Relaxed structures: Ga7N2P5

In Ga7N2P5, every Ga atom was replaced by Al or In. Each began in the structure of Ga7N2P5, and the atoms and the lattice relaxed within its symmetry.

Ga7N2P5 (R3m), relaxed in r2SCAN:
{"group": "R3m", "cell": {"a": 3.682, "c": 63.015}, "sites": [["Ga", "3a", 0, 0, 0.1411], ["Ga", "3a", 0, 0, 0.294], ["Ga", "3a", 0, 0, 0.4234], ["Ga", "3a", 0, 0, 0.5764], ["Ga", "3a", 0, 0, 0.7056], ["Ga", "3a", 0, 0, 0.8587], ["Ga", "3a", 0, 0, 0.9996], ["N", "3a", 0, 0, 0.6746], ["N", "3a", 0, 0, 0.9689], ["P", "3a", 0, 0, 0.1039], ["P", "3a", 0, 0, 0.2567], ["P", "3a", 0, 0, 0.3863], ["P", "3a", 0, 0, 0.5392], ["P", "3a", 0, 0, 0.8216]]}

Ga7N2P5 (R3m), relaxed in r2SCAN+D4:
{"group": "R3m", "cell": {"a": 3.666, "c": 62.797}, "sites": [["Ga", "3a", 0, 0, 0.0004], ["Ga", "3a", 0, 0, 0.1413], ["Ga", "3a", 0, 0, 0.2944], ["Ga", "3a", 0, 0, 0.4236], ["Ga", "3a", 0, 0, 0.5766], ["Ga", "3a", 0, 0, 0.706], ["Ga", "3a", 0, 0, 0.8589], ["N", "3a", 0, 0, 0.0311], ["N", "3a", 0, 0, 0.3255], ["P", "3a", 0, 0, 0.1784], ["P", "3a", 0, 0, 0.4608], ["P", "3a", 0, 0, 0.6136], ["P", "3a", 0, 0, 0.7433], ["P", "3a", 0, 0, 0.896]]}

Al7N2P5 (R3m), relaxed in PBEsol:
{"group": "R3m", "cell": {"a": 3.65, "c": 63.289}, "sites": [["Al", "3a", 0, 0, 0.1407], ["Al", "3a", 0, 0, 0.2953], ["Al", "3a", 0, 0, 0.4224], ["Al", "3a", 0, 0, 0.5772], ["Al", "3a", 0, 0, 0.7038], ["Al", "3a", 0, 0, 0.8589], ["Al", "3a", 0, 0, 0.9994], ["N", "3a", 0, 0, 0.6739], ["N", "3a", 0, 0, 0.9698], ["P", "3a", 0, 0, 0.1035], ["P", "3a", 0, 0, 0.2582], ["P", "3a", 0, 0, 0.3852], ["P", "3a", 0, 0, 0.54], ["P", "3a", 0, 0, 0.8217]]}

Al7N2P5 (R3m), relaxed in r2SCAN+D4:
{"group": "R3m", "cell": {"a": 3.646, "c": 63.095}, "sites": [["Al", "3a", 0, 0, 0.1407], ["Al", "3a", 0, 0, 0.2951], ["Al", "3a", 0, 0, 0.4225], ["Al", "3a", 0, 0, 0.5771], ["Al", "3a", 0, 0, 0.704], ["Al", "3a", 0, 0, 0.8589], ["Al", "3a", 0, 0, 0.9993], ["N", "3a", 0, 0, 0.6741], ["N", "3a", 0, 0, 0.9698], ["P", "3a", 0, 0, 0.1035], ["P", "3a", 0, 0, 0.2581], ["P", "3a", 0, 0, 0.3853], ["P", "3a", 0, 0, 0.5399], ["P", "3a", 0, 0, 0.8217]]}

In7N2P5 (R3m), relaxed in PBEsol:
{"group": "R3m", "cell": {"a": 3.978, "c": 68.547}, "sites": [["In", "3a", 0, 0, 0.141], ["In", "3a", 0, 0, 0.294], ["In", "3a", 0, 0, 0.4234], ["In", "3a", 0, 0, 0.5763], ["In", "3a", 0, 0, 0.7057], ["In", "3a", 0, 0, 0.8586], ["In", "3a", 0, 0, 0.9998], ["N", "3a", 0, 0, 0.6741], ["N", "3a", 0, 0, 0.9684], ["P", "3a", 0, 0, 0.1042], ["P", "3a", 0, 0, 0.2568], ["P", "3a", 0, 0, 0.3866], ["P", "3a", 0, 0, 0.5393], ["P", "3a", 0, 0, 0.8218]]}

In7N2P5 (R3m), relaxed in r2SCAN+D4:
{"group": "R3m", "cell": {"a": 3.984, "c": 68.569}, "sites": [["In", "3a", 0, 0, 0.141], ["In", "3a", 0, 0, 0.294], ["In", "3a", 0, 0, 0.4234], ["In", "3a", 0, 0, 0.5763], ["In", "3a", 0, 0, 0.7057], ["In", "3a", 0, 0, 0.8587], ["In", "3a", 0, 0, 0.9998], ["N", "3a", 0, 0, 0.6741], ["N", "3a", 0, 0, 0.9684], ["P", "3a", 0, 0, 0.1041], ["P", "3a", 0, 0, 0.2569], ["P", "3a", 0, 0, 0.3866], ["P", "3a", 0, 0, 0.5393], ["P", "3a", 0, 0, 0.8218]]}

Al7N2P5 (R3m), held on the lattice of Ga7N2P5, relaxed in r2SCAN:
{"group": "R3m", "cell": {"a": 3.682, "c": 63.015}, "sites": [["Al", "3a", 0, 0, 0.1408], ["Al", "3a", 0, 0, 0.2951], ["Al", "3a", 0, 0, 0.4226], ["Al", "3a", 0, 0, 0.5772], ["Al", "3a", 0, 0, 0.7041], ["Al", "3a", 0, 0, 0.859], ["Al", "3a", 0, 0, 0.9994], ["N", "3a", 0, 0, 0.6741], ["N", "3a", 0, 0, 0.9698], ["P", "3a", 0, 0, 0.1034], ["P", "3a", 0, 0, 0.2579], ["P", "3a", 0, 0, 0.3853], ["P", "3a", 0, 0, 0.5398], ["P", "3a", 0, 0, 0.8216]]}

Al7N2P5 (R3m), held on the lattice of Ga7N2P5, relaxed in PBEsol:
{"group": "R3m", "cell": {"a": 3.672, "c": 62.976}, "sites": [["Al", "3a", 0, 0, 0.0006], ["Al", "3a", 0, 0, 0.141], ["Al", "3a", 0, 0, 0.2961], ["Al", "3a", 0, 0, 0.4227], ["Al", "3a", 0, 0, 0.5775], ["Al", "3a", 0, 0, 0.7047], ["Al", "3a", 0, 0, 0.8593], ["N", "3a", 0, 0, 0.0303], ["N", "3a", 0, 0, 0.3261], ["P", "3a", 0, 0, 0.1783], ["P", "3a", 0, 0, 0.4601], ["P", "3a", 0, 0, 0.6148], ["P", "3a", 0, 0, 0.7419], ["P", "3a", 0, 0, 0.8966]]}

Al7N2P5 (R3m), held on the lattice of Ga7N2P5, relaxed in r2SCAN+D4:
{"group": "R3m", "cell": {"a": 3.666, "c": 62.797}, "sites": [["Al", "3a", 0, 0, 0.0006], ["Al", "3a", 0, 0, 0.141], ["Al", "3a", 0, 0, 0.296], ["Al", "3a", 0, 0, 0.4228], ["Al", "3a", 0, 0, 0.5774], ["Al", "3a", 0, 0, 0.7049], ["Al", "3a", 0, 0, 0.8592], ["N", "3a", 0, 0, 0.0303], ["N", "3a", 0, 0, 0.3259], ["P", "3a", 0, 0, 0.1784], ["P", "3a", 0, 0, 0.4602], ["P", "3a", 0, 0, 0.6147], ["P", "3a", 0, 0, 0.742], ["P", "3a", 0, 0, 0.8966]]}
